Relaxed structures: WTiSi2

In WTiSi2, every Ti atom was replaced by Zr, Mo or Hf. Each began in the structure of WTiSi2, and the atoms and the lattice relaxed within its symmetry.

WTiSi2 (P21/m), relaxed in PBEsol (our DFT code):
{"group": "P2_1/m", "cell": {"a": 4.815, "b": 4.021, "c": 5.877, "beta": 91.26}, "sites": [["Si", "2e", 0.1439, 0.75, 0.5572], ["Si", "2e", 0.343, 0.75, 0.0335], ["Ti", "2e", 0.3564, 0.25, 0.3269], ["W", "2e", 0.1467, 0.25, 0.8196]]}

WTiSi2 (P21/m), relaxed in optPBE-vdW (VASP):
{"group": "P2_1/m", "cell": {"a": 4.862, "b": 4.075, "c": 5.969, "beta": 91.38}, "sites": [["Si", "2e", 0.144, 0.75, 0.5577], ["Si", "2e", 0.3417, 0.75, 0.034], ["Ti", "2e", 0.3563, 0.25, 0.3269], ["W", "2e", 0.1471, 0.25, 0.8184]]}

WTiSi2 (P21/m), relaxed in optB88-vdW (VASP):
{"group": "P2_1/m", "cell": {"a": 4.851, "b": 4.069, "c": 5.951, "beta": 91.36}, "sites": [["Si", "2e", 0.1445, 0.75, 0.558], ["Si", "2e", 0.3411, 0.75, 0.0342], ["Ti", "2e", 0.3561, 0.25, 0.3271], ["W", "2e", 0.1475, 0.25, 0.8182]]}

WTiSi2 (P21/m), relaxed in r2SCAN+SOC (our DFT code):
{"group": "P2_1/m", "cell": {"a": 4.824, "b": 4.028, "c": 5.919, "beta": 91.47}, "sites": [["Si", "2e", 0.1415, 0.75, 0.5579], ["Si", "2e", 0.3438, 0.75, 0.0318], ["Ti", "2e", 0.3572, 0.25, 0.3271], ["W", "2e", 0.1459, 0.25, 0.8192]]}

WTiSi2 (P21/m), relaxed in HSE06 (our DFT code):
{"group": "P2_1/m", "cell": {"a": 4.808, "b": 4.043, "c": 5.878, "beta": 91.51}, "sites": [["Si", "2e", 0.1419, 0.75, 0.5599], ["Si", "2e", 0.3425, 0.75, 0.0307], ["Ti", "2e", 0.3564, 0.25, 0.3283], ["W", "2e", 0.1468, 0.25, 0.8187]]}

WTiSi2 (P21/m), relaxed in HSE12s (our DFT code):
{"group": "P2_1/m", "cell": {"a": 4.798, "b": 4.035, "c": 5.871, "beta": 91.51}, "sites": [["Si", "2e", 0.1416, 0.75, 0.5597], ["Si", "2e", 0.3428, 0.75, 0.0304], ["Ti", "2e", 0.3566, 0.25, 0.3284], ["W", "2e", 0.1466, 0.25, 0.8186]]}

WZrSi2 (P21/m), relaxed in PBEsol (our DFT code):
{"group": "P2_1/m", "cell": {"a": 5.013, "b": 4.077, "c": 6.112, "beta": 93.59}, "sites": [["Si", "2e", 0.1385, 0.75, 0.5626], ["Si", "2e", 0.3308, 0.75, 0.0242], ["W", "2e", 0.1462, 0.25, 0.819], ["Zr", "2e", 0.353, 0.25, 0.3223]]}

WZrSi2 (P21/m), relaxed in optPBE-vdW (VASP):
{"group": "P2_1/m", "cell": {"a": 5.068, "b": 4.135, "c": 6.198, "beta": 93.63}, "sites": [["Si", "2e", 0.1393, 0.75, 0.5625], ["Si", "2e", 0.3274, 0.75, 0.0246], ["W", "2e", 0.1478, 0.25, 0.8179], ["Zr", "2e", 0.3526, 0.25, 0.3218]]}

WZrSi2 (P21/m), relaxed in r2SCAN+SOC (our DFT code):
{"group": "P2_1/m", "cell": {"a": 5.029, "b": 4.089, "c": 6.159, "beta": 93.84}, "sites": [["Si", "2e", 0.137, 0.75, 0.5626], ["Si", "2e", 0.3313, 0.75, 0.0225], ["W", "2e", 0.1465, 0.25, 0.8185], ["Zr", "2e", 0.353, 0.25, 0.322]]}

WZrSi2 (P21/m), relaxed in HSE06 (our DFT code):
{"group": "P2_1/m", "cell": {"a": 5.017, "b": 4.099, "c": 6.114, "beta": 93.8}, "sites": [["Si", "2e", 0.1381, 0.75, 0.5638], ["Si", "2e", 0.3304, 0.75, 0.0221], ["W", "2e", 0.1475, 0.25, 0.8188], ["Zr", "2e", 0.3522, 0.25, 0.323]]}

WZrSi2 (P21/m), relaxed in HSE12s (our DFT code):
{"group": "P2_1/m", "cell": {"a": 5.012, "b": 4.091, "c": 6.111, "beta": 93.84}, "sites": [["Si", "2e", 0.1379, 0.75, 0.5636], ["Si", "2e", 0.3304, 0.75, 0.0219], ["W", "2e", 0.1474, 0.25, 0.8187], ["Zr", "2e", 0.3522, 0.25, 0.3228]]}

WMoSi2 (P21/m), relaxed in PBEsol (our DFT code):
{"group": "P2_1/m", "cell": {"a": 4.703, "b": 4.162, "c": 5.689, "beta": 90.03}, "sites": [["Mo", "2e", 0.3499, 0.25, 0.3216], ["Si", "2e", 0.1587, 0.75, 0.5488], ["Si", "2e", 0.3418, 0.75, 0.0476], ["W", "2e", 0.1501, 0.25, 0.8215]]}

WMoSi2 (P21/m), relaxed in optPBE-vdW (VASP):
{"group": "P2_1/m", "cell": {"a": 4.744, "b": 4.221, "c": 5.779, "beta": 90.12}, "sites": [["Mo", "2e", 0.3501, 0.25, 0.3213], ["Si", "2e", 0.1586, 0.75, 0.5494], ["Si", "2e", 0.3412, 0.75, 0.0475], ["W", "2e", 0.1502, 0.25, 0.821]]}

WMoSi2 (P21/m), relaxed in r2SCAN+SOC (our DFT code):
{"group": "P2_1/m", "cell": {"a": 4.707, "b": 4.166, "c": 5.723, "beta": 90.11}, "sites": [["Mo", "2e", 0.3506, 0.25, 0.3213], ["Si", "2e", 0.1572, 0.75, 0.5487], ["Si", "2e", 0.3427, 0.75, 0.0468], ["W", "2e", 0.1492, 0.25, 0.8215]]}

WMoSi2 (P21/m), relaxed in HSE06 (our DFT code):
{"group": "P2_1/m", "cell": {"a": 4.687, "b": 4.163, "c": 5.698, "beta": 90.02}, "sites": [["Mo", "2e", 0.3503, 0.25, 0.3218], ["Si", "2e", 0.1588, 0.75, 0.549], ["Si", "2e", 0.3416, 0.75, 0.0475], ["W", "2e", 0.1501, 0.25, 0.8215]]}

WMoSi2 (P21/m), relaxed in HSE12s (our DFT code):
{"group": "P2_1/m", "cell": {"a": 4.678, "b": 4.151, "c": 5.689, "beta": 90.0}, "sites": [["Mo", "2e", 0.3501, 0.75, 0.3216], ["Si", "2e", 0.1588, 0.25, 0.5486], ["Si", "2e", 0.3416, 0.25, 0.0471], ["W", "2e", 0.1503, 0.75, 0.8214]]}

WHfSi2 (P21/m), relaxed in PBEsol (our DFT code):
{"group": "P2_1/m", "cell": {"a": 4.97, "b": 4.084, "c": 6.057, "beta": 93.27}, "sites": [["Hf", "2e", 0.3527, 0.25, 0.3236], ["Si", "2e", 0.1399, 0.75, 0.5619], ["Si", "2e", 0.3329, 0.75, 0.0251], ["W", "2e", 0.1471, 0.25, 0.8188]]}

WHfSi2 (P21/m), relaxed in optPBE-vdW (VASP):
{"group": "P2_1/m", "cell": {"a": 5.024, "b": 4.144, "c": 6.14, "beta": 93.34}, "sites": [["Hf", "2e", 0.352, 0.25, 0.3232], ["Si", "2e", 0.1409, 0.75, 0.5619], ["Si", "2e", 0.3302, 0.75, 0.0256], ["W", "2e", 0.1484, 0.25, 0.8178]]}

WHfSi2 (P21/m), relaxed in optB88-vdW (VASP):
{"group": "P2_1/m", "cell": {"a": 5.013, "b": 4.135, "c": 6.122, "beta": 93.31}, "sites": [["Hf", "2e", 0.3519, 0.25, 0.3234], ["Si", "2e", 0.1414, 0.75, 0.5621], ["Si", "2e", 0.3295, 0.75, 0.0259], ["W", "2e", 0.1485, 0.25, 0.8177]]}

WHfSi2 (P21/m), relaxed in r2SCAN+SOC (our DFT code):
{"group": "P2_1/m", "cell": {"a": 4.976, "b": 4.089, "c": 6.098, "beta": 93.43}, "sites": [["Hf", "2e", 0.353, 0.25, 0.3234], ["Si", "2e", 0.1387, 0.75, 0.5617], ["Si", "2e", 0.3342, 0.75, 0.0239], ["W", "2e", 0.147, 0.25, 0.8184]]}

WHfSi2 (P21/m), relaxed in HSE06 (our DFT code):
{"group": "P2_1/m", "cell": {"a": 4.981, "b": 4.103, "c": 6.077, "beta": 93.57}, "sites": [["Hf", "2e", 0.3519, 0.25, 0.324], ["Si", "2e", 0.1393, 0.75, 0.563], ["Si", "2e", 0.3324, 0.75, 0.0229], ["W", "2e", 0.1476, 0.25, 0.8187]]}

WHfSi2 (P21/m), relaxed in HSE12s (our DFT code):
{"group": "P2_1/m", "cell": {"a": 4.978, "b": 4.096, "c": 6.075, "beta": 93.63}, "sites": [["Hf", "2e", 0.3519, 0.25, 0.3237], ["Si", "2e", 0.1392, 0.75, 0.5629], ["Si", "2e", 0.3324, 0.75, 0.0226], ["W", "2e", 0.1477, 0.25, 0.8187]]}

WZrSi2 (P21/m), held on the lattice of WTiSi2, relaxed in r2SCAN (our DFT code):
{"group": "P2_1/m", "cell": {"a": 4.825, "b": 4.028, "c": 5.918, "beta": 91.45}, "sites": [["Si", "2e", 0.1382, 0.75, 0.5593], ["Si", "2e", 0.3326, 0.75, 0.0263], ["W", "2e", 0.147, 0.25, 0.8187], ["Zr", "2e", 0.3563, 0.25, 0.3236]]}

WZrSi2 (P21/m), held on the lattice of WTiSi2, relaxed in PBEsol (our DFT code):
{"group": "P2_1/m", "cell": {"a": 4.815, "b": 4.021, "c": 5.877, "beta": 91.26}, "sites": [["Si", "2e", 0.1397, 0.75, 0.5591], ["Si", "2e", 0.3323, 0.75, 0.0279], ["W", "2e", 0.1477, 0.25, 0.8192], ["Zr", "2e", 0.356, 0.25, 0.3237]]}

WZrSi2 (P21/m), held on the lattice of WTiSi2, relaxed in optPBE-vdW (VASP):
{"group": "P2_1/m", "cell": {"a": 4.862, "b": 4.075, "c": 5.97, "beta": 91.38}, "sites": [["Si", "2e", 0.1401, 0.75, 0.5588], ["Si", "2e", 0.3301, 0.75, 0.0276], ["W", "2e", 0.1486, 0.25, 0.818], ["Zr", "2e", 0.3557, 0.25, 0.3229]]}

WZrSi2 (P21/m), held on the lattice of WTiSi2, relaxed in r2SCAN+SOC (our DFT code):
{"group": "P2_1/m", "cell": {"a": 4.824, "b": 4.027, "c": 5.919, "beta": 91.47}, "sites": [["Si", "2e", 0.1382, 0.75, 0.5593], ["Si", "2e", 0.3327, 0.75, 0.0263], ["W", "2e", 0.1469, 0.25, 0.8189], ["Zr", "2e", 0.3563, 0.25, 0.3234]]}

WZrSi2 (P21/m), held on the lattice of WTiSi2, relaxed in HSE06 (our DFT code):
{"group": "P2_1/m", "cell": {"a": 4.808, "b": 4.043, "c": 5.878, "beta": 91.51}, "sites": [["Si", "2e", 0.1397, 0.75, 0.5602], ["Si", "2e", 0.3316, 0.75, 0.0259], ["W", "2e", 0.1479, 0.25, 0.8186], ["Zr", "2e", 0.3549, 0.25, 0.3239]]}

WZrSi2 (P21/m), held on the lattice of WTiSi2, relaxed in HSE12s (our DFT code):
{"group": "P2_1/m", "cell": {"a": 4.798, "b": 4.035, "c": 5.871, "beta": 91.51}, "sites": [["Si", "2e", 0.1396, 0.75, 0.56], ["Si", "2e", 0.3316, 0.75, 0.0258], ["W", "2e", 0.1478, 0.25, 0.8185], ["Zr", "2e", 0.3548, 0.25, 0.3238]]}
